Crystal record: GaB4N3As2 (Cm)

This crystal was modelled from AlB4N3P2 (Cm; itself made from BN by substitution) by replacing P by As, then replacing Al by Ga.

r2SCAN+D3(BJ): meta-GGA DFT (VASP), gave the structure
HSE06@PBE: hybrid DFT (GPAW), at the r2SCAN+D3(BJ) geometry
rev-vdW-DF2: plane-wave DFT (VASP), relaxed for itself

Computing times, on virtual CPUs of a shared Intel Xeon server
Method | k-points | One run
r2SCAN+D3(BJ) (VASP) | 5×5×5 | not given
rev-vdW-DF2 (VASP) | 5×5×5 | not given
r2SCAN+rVV10 (VASP) | 5×5×5 | not given
HSE06@PBE (GPAW) | 3×3×3 | 74 s on 2 CPUs
One run is the wall time to compute the 10-atom cell from scratch, at fixed geometry with those k-points, plus any analysis of its bands, orbitals and charges, which differs between methods.

A machine-learned potential finds that this structure, once disturbed, distorts and gains at least 139 meV per atom.

The crystal is monoclinic (Cm). Its primitive cell in POSCAR format:
GaB4N3As2
1.0
3.9805 -3.5131 0.0571
3.9805 3.5131 0.0571
-1.6399 0 4.809
B N Ga As
4 3 1 2
Direct
0.3912 0.3912 0.2391
0.1821 0.1821 0.5279
0.9755 0.9755 0.0171
0.8547 0.8547 0.4635
0.9987 0.9987 0.3283
0.8364 0.8364 0.7469
0.3565 0.3565 0.4947
0.5933 0.5933 0.7431
0.6205 0.6205 0.1913
0.1913 0.1913 0.915

Property | r2SCAN+D3(BJ) | HSE06@PBE | rev-vdW-DF2
Band gap (eV) | 0.97 | 1.26 | 0.55
Formation energy (eV/atom) | −0.273 | n/a | −0.202
Volume per atom (Å³) | 13.52 | n/a | 13.49
Harmonic-mean electron mass (m_e) | 0.529 | n/a | n/a

In r2SCAN+D3(BJ) the gap is indirect; the valence edge is mainly As p and N p; the conduction edge is mainly B p and Ga p. The tight-binding model GFN1-xTB disagrees on the harmonic-mean electron mass, giving 1.007 m_e.

At 0 K, the machine-learned potential PET-OMAD-S+D3(BJ) finds it unstable, with imaginary vibration at the zone centre (down to 119i cm⁻¹).